Relaxed structures: Y2V2O7

In Y2V2O7, one V atom in 8 was replaced by Mg or Hf. All runs used one cell of 44 atoms, in which the atoms and the lattice relaxed.

Y2V2O7 (Fd-3m), spin-polarized, relaxed in r2SCAN+rVV10:
{"group": "Fd-3m", "origin": 2, "cell": {"a": 9.973}, "sites": [["O", "8b", 0.125, 0.125, 0.625], ["O", "48f", 0.0797, 0.375, 0.375], ["V", "16c", 0, 0, 0], ["Y", "16d", 0, 0, 0.5]]}

Y2V2O7 (Fd-3m), spin-polarized, relaxed in HSE06:
{"group": "Fd-3m", "origin": 2, "cell": {"a": 9.964}, "sites": [["O", "8a", 0.125, 0.125, 0.125], ["O", "48f", 0.0791, 0.375, 0.875], ["V", "16d", 0, 0, 0.5], ["Y", "16c", 0, 0, 0]]}

Mg substituting for V in Y2V2O7 (Fd-3m), 1 in 8, spin-polarized, relaxed in r2SCAN:
{"group": "P2/m", "cell": {"a": 7.044, "b": 7.109, "c": 9.998, "beta": 90.98}, "sites": [["Mg", "1a", 0, 0, 0], ["O", "2m", 0.2491, 0, 0.3247], ["O", "2m", 0.2518, 0, 0.6249], ["O", "2m", 0.2648, 0, 0.9148], ["O", "2n", 0.247, 0.5, 0.5786], ["O", "2n", 0.2485, 0.5, 0.8747], ["O", "2n", 0.2529, 0.5, 0.1783], ["O", "4o", 0.0446, 0.2153, 0.1311], ["O", "4o", 0.0525, 0.2991, 0.3789], ["O", "4o", 0.4459, 0.2097, 0.1242], ["O", "4o", 0.4518, 0.2979, 0.3754], ["V", "1d", 0.5, 0, 0], ["V", "1f", 0, 0.5, 0.5], ["V", "1h", 0.5, 0.5, 0.5], ["V", "4o", 0.2402, 0.248, 0.2427], ["Y", "1b", 0, 0.5, 0], ["Y", "1c", 0, 0, 0.5], ["Y", "1e", 0.5, 0.5, 0], ["Y", "1g", 0.5, 0, 0.5], ["Y", "4o", 0.2607, 0.2496, 0.75]]}

Mg substituting for V in Y2V2O7 (Fd-3m), 1 in 8, spin-polarized, relaxed in PBEsol:
{"group": "P2/m", "cell": {"a": 7.02, "b": 7.057, "c": 9.955, "beta": 90.86}, "sites": [["Mg", "1a", 0, 0, 0], ["O", "2m", 0.2495, 0, 0.3269], ["O", "2m", 0.2526, 0, 0.6247], ["O", "2m", 0.265, 0, 0.9145], ["O", "2n", 0.2501, 0.5, 0.8749], ["O", "2n", 0.2501, 0.5, 0.578], ["O", "2n", 0.2547, 0.5, 0.1777], ["O", "4o", 0.0401, 0.2173, 0.131], ["O", "4o", 0.0491, 0.2981, 0.378], ["O", "4o", 0.4452, 0.2069, 0.1238], ["O", "4o", 0.4481, 0.3006, 0.376], ["V", "1d", 0.5, 0, 0], ["V", "1f", 0, 0.5, 0.5], ["V", "1h", 0.5, 0.5, 0.5], ["V", "4o", 0.2399, 0.2472, 0.2425], ["Y", "1b", 0, 0.5, 0], ["Y", "1c", 0, 0, 0.5], ["Y", "1e", 0.5, 0.5, 0], ["Y", "1g", 0.5, 0, 0.5], ["Y", "4o", 0.2568, 0.25, 0.7499]]}

Mg substituting for V in Y2V2O7 (Fd-3m), 1 in 8, spin-polarized, relaxed in r2SCAN+rVV10:
{"group": "P2/m", "cell": {"a": 7.026, "b": 7.093, "c": 9.974, "beta": 90.99}, "sites": [["Mg", "1a", 0, 0, 0], ["O", "2m", 0.2489, 0, 0.3251], ["O", "2m", 0.2518, 0, 0.6249], ["O", "2m", 0.2643, 0, 0.9149], ["O", "2n", 0.2473, 0.5, 0.5788], ["O", "2n", 0.2485, 0.5, 0.8746], ["O", "2n", 0.2532, 0.5, 0.1779], ["O", "4o", 0.044, 0.2153, 0.131], ["O", "4o", 0.0523, 0.2991, 0.3789], ["O", "4o", 0.4462, 0.2094, 0.1241], ["O", "4o", 0.4514, 0.2979, 0.3754], ["V", "1d", 0.5, 0, 0], ["V", "1f", 0, 0.5, 0.5], ["V", "1h", 0.5, 0.5, 0.5], ["V", "4o", 0.2406, 0.2479, 0.2427], ["Y", "1b", 0, 0.5, 0], ["Y", "1c", 0, 0, 0.5], ["Y", "1e", 0.5, 0.5, 0], ["Y", "1g", 0.5, 0, 0.5], ["Y", "4o", 0.2596, 0.2495, 0.7501]]}

Mg substituting for V in Y2V2O7 (Fd-3m), 1 in 8, spin-polarized, relaxed in HSE06:
{"group": "P2/m", "cell": {"a": 7.04, "b": 7.08, "c": 9.973, "beta": 91.2}, "sites": [["Mg", "1a", 0, 0, 0], ["O", "2m", 0.2454, 0, 0.3268], ["O", "2m", 0.2515, 0, 0.6249], ["O", "2m", 0.2651, 0, 0.9145], ["O", "2n", 0.2478, 0.5, 0.577], ["O", "2n", 0.2483, 0.5, 0.8746], ["O", "2n", 0.2557, 0.5, 0.1751], ["O", "4o", 0.0456, 0.2164, 0.1333], ["O", "4o", 0.0523, 0.3055, 0.3815], ["O", "4o", 0.4465, 0.2089, 0.1241], ["O", "4o", 0.4523, 0.298, 0.3752], ["V", "1d", 0.5, 0, 0], ["V", "1f", 0, 0.5, 0.5], ["V", "1h", 0.5, 0.5, 0.5], ["V", "4o", 0.2436, 0.2492, 0.2417], ["Y", "1b", 0, 0.5, 0], ["Y", "1c", 0, 0, 0.5], ["Y", "1e", 0.5, 0.5, 0], ["Y", "1g", 0.5, 0, 0.5], ["Y", "4o", 0.262, 0.2488, 0.7509]]}

Hf substituting for V in Y2V2O7 (Fd-3m), 1 in 8, spin-polarized, relaxed in PBEsol:
{"group": "P2/m", "cell": {"a": 7.11, "b": 7.054, "c": 10.024, "beta": 90.89}, "sites": [["Hf", "1c", 0, 0, 0.5], ["O", "2m", 0.2476, 0, 0.1768], ["O", "2m", 0.2486, 0, 0.8794], ["O", "2m", 0.2605, 0, 0.5975], ["O", "2n", 0.2481, 0.5, 0.9252], ["O", "2n", 0.2572, 0.5, 0.6259], ["O", "2n", 0.2612, 0.5, 0.3207], ["O", "4o", 0.041, 0.2223, 0.3699], ["O", "4o", 0.0456, 0.2938, 0.1238], ["O", "4o", 0.4272, 0.1959, 0.3825], ["O", "4o", 0.4532, 0.2966, 0.1247], ["V", "1b", 0, 0.5, 0], ["V", "1e", 0.5, 0.5, 0], ["V", "1g", 0.5, 0, 0.5], ["V", "4o", 0.2599, 0.2532, 0.2459], ["Y", "1a", 0, 0, 0], ["Y", "1d", 0.5, 0, 0], ["Y", "1f", 0, 0.5, 0.5], ["Y", "1h", 0.5, 0.5, 0.5], ["Y", "4o", 0.2317, 0.2525, 0.7554]]}

Hf substituting for V in Y2V2O7 (Fd-3m), 1 in 8, spin-polarized, relaxed in r2SCAN+rVV10:
{"group": "P2/m", "cell": {"a": 7.09, "b": 7.098, "c": 10.031, "beta": 90.08}, "sites": [["Hf", "1d", 0.5, 0, 0], ["O", "2m", 0.2377, 0, 0.9125], ["O", "2m", 0.2503, 0, 0.6246], ["O", "2m", 0.2524, 0, 0.3293], ["O", "2n", 0.2438, 0.5, 0.1741], ["O", "2n", 0.246, 0.5, 0.5793], ["O", "2n", 0.248, 0.5, 0.8748], ["O", "4o", 0.0455, 0.2936, 0.3758], ["O", "4o", 0.052, 0.2054, 0.124], ["O", "4o", 0.454, 0.2974, 0.3777], ["O", "4o", 0.4588, 0.2182, 0.1312], ["V", "1a", 0, 0, 0], ["V", "1f", 0, 0.5, 0.5], ["V", "1h", 0.5, 0.5, 0.5], ["V", "4o", 0.2492, 0.2533, 0.2529], ["Y", "1b", 0, 0.5, 0], ["Y", "1c", 0, 0, 0.5], ["Y", "1e", 0.5, 0.5, 0], ["Y", "1g", 0.5, 0, 0.5], ["Y", "4o", 0.2458, 0.2525, 0.7474]]}

Hf substituting for V in Y2V2O7 (Fd-3m), 1 in 8, spin-polarized, relaxed in HSE06:
{"group": "P2/m", "cell": {"a": 7.093, "b": 7.089, "c": 10.027, "beta": 90.16}, "sites": [["Hf", "1c", 0, 0, 0.5], ["O", "2m", 0.2487, 0, 0.171], ["O", "2m", 0.2495, 0, 0.8756], ["O", "2m", 0.2627, 0, 0.5875], ["O", "2n", 0.2524, 0.5, 0.6249], ["O", "2n", 0.2525, 0.5, 0.9204], ["O", "2n", 0.2573, 0.5, 0.3247], ["O", "4o", 0.042, 0.2185, 0.3685], ["O", "4o", 0.0475, 0.2976, 0.1221], ["O", "4o", 0.4464, 0.2043, 0.3762], ["O", "4o", 0.4546, 0.295, 0.124], ["V", "1b", 0, 0.5, 0], ["V", "1e", 0.5, 0.5, 0], ["V", "1g", 0.5, 0, 0.5], ["V", "4o", 0.2506, 0.2533, 0.2472], ["Y", "1a", 0, 0, 0], ["Y", "1d", 0.5, 0, 0], ["Y", "1f", 0, 0.5, 0.5], ["Y", "1h", 0.5, 0.5, 0.5], ["Y", "4o", 0.2538, 0.2529, 0.7531]]}
